Relaxed structures: MgZn4O5

In MgZn4O5, every Mg atom was replaced by Ca or Cd. Each began in the structure of MgZn4O5, and the atoms and the lattice relaxed within its symmetry.

MgZn4O5 (I4/mmm), relaxed in PBEsol:
{"group": "I4/mmm", "cell": {"a": 3.011, "c": 21.261}, "sites": [["Mg", "2b", 0, 0, 0.5], ["O", "2a", 0, 0, 0], ["O", "4e", 0, 0, 0.1999], ["O", "4e", 0, 0, 0.4007], ["Zn", "4e", 0, 0, 0.1001], ["Zn", "4e", 0, 0, 0.3004]]}

CaZn4O5 (I4/mmm), unstable to distortion according to a learned potential, relaxed in PBEsol:
{"group": "I4/mmm", "cell": {"a": 3.148, "c": 21.251}, "sites": [["Ca", "2b", 0, 0, 0.5], ["O", "2a", 0, 0, 0], ["O", "4e", 0, 0, 0.2018], ["O", "4e", 0, 0, 0.3923], ["Zn", "4e", 0, 0, 0.1058], ["Zn", "4e", 0, 0, 0.2974]]}

CaZn4O5 (I4/mmm), unstable to distortion according to a learned potential, relaxed in r2SCAN:
{"group": "I4/mmm", "cell": {"a": 3.154, "c": 21.295}, "sites": [["Ca", "2b", 0, 0, 0.5], ["O", "2a", 0, 0, 0], ["O", "4e", 0, 0, 0.202], ["O", "4e", 0, 0, 0.3921], ["Zn", "4e", 0, 0, 0.1062], ["Zn", "4e", 0, 0, 0.2973]]}

CdZn4O5 (I4/mmm), unstable to distortion according to a learned potential, relaxed in PBEsol:
{"group": "I4/mmm", "cell": {"a": 3.111, "c": 21.621}, "sites": [["Cd", "2b", 0, 0, 0.5], ["O", "2a", 0, 0, 0], ["O", "4e", 0, 0, 0.2021], ["O", "4e", 0, 0, 0.392], ["Zn", "4e", 0, 0, 0.1063], ["Zn", "4e", 0, 0, 0.2973]]}

CdZn4O5 (I4/mmm), unstable to distortion according to a learned potential, relaxed in r2SCAN:
{"group": "I4/mmm", "cell": {"a": 3.117, "c": 21.618}, "sites": [["Cd", "2b", 0, 0, 0.5], ["O", "2a", 0, 0, 0], ["O", "4e", 0, 0, 0.2022], ["O", "4e", 0, 0, 0.3919], ["Zn", "4e", 0, 0, 0.1065], ["Zn", "4e", 0, 0, 0.2973]]}

CdZn4O5 (I4/mmm), held on the lattice of MgZn4O5, relaxed in HSE06:
{"group": "I4/mmm", "cell": {"a": 3.014, "c": 21.302}, "sites": [["Cd", "2b", 0, 0, 0.5], ["O", "2a", 0, 0, 0], ["O", "4e", 0, 0, 0.2017], ["O", "4e", 0, 0, 0.3929], ["Zn", "4e", 0, 0, 0.1053], ["Zn", "4e", 0, 0, 0.2975]]}

CdZn4O5 (I4/mmm), held on the lattice of MgZn4O5, relaxed in PBEsol:
{"group": "I4/mmm", "cell": {"a": 3.011, "c": 21.261}, "sites": [["Cd", "2b", 0, 0, 0.5], ["O", "2a", 0, 0, 0], ["O", "4e", 0, 0, 0.2016], ["O", "4e", 0, 0, 0.3927], ["Zn", "4e", 0, 0, 0.1052], ["Zn", "4e", 0, 0, 0.2975]]}

CdZn4O5 (I4/mmm), held on the lattice of MgZn4O5, relaxed in r2SCAN:
{"group": "I4/mmm", "cell": {"a": 3.01, "c": 21.275}, "sites": [["Cd", "2b", 0, 0, 0.5], ["O", "2a", 0, 0, 0], ["O", "4e", 0, 0, 0.2017], ["O", "4e", 0, 0, 0.3926], ["Zn", "4e", 0, 0, 0.1053], ["Zn", "4e", 0, 0, 0.2975]]}
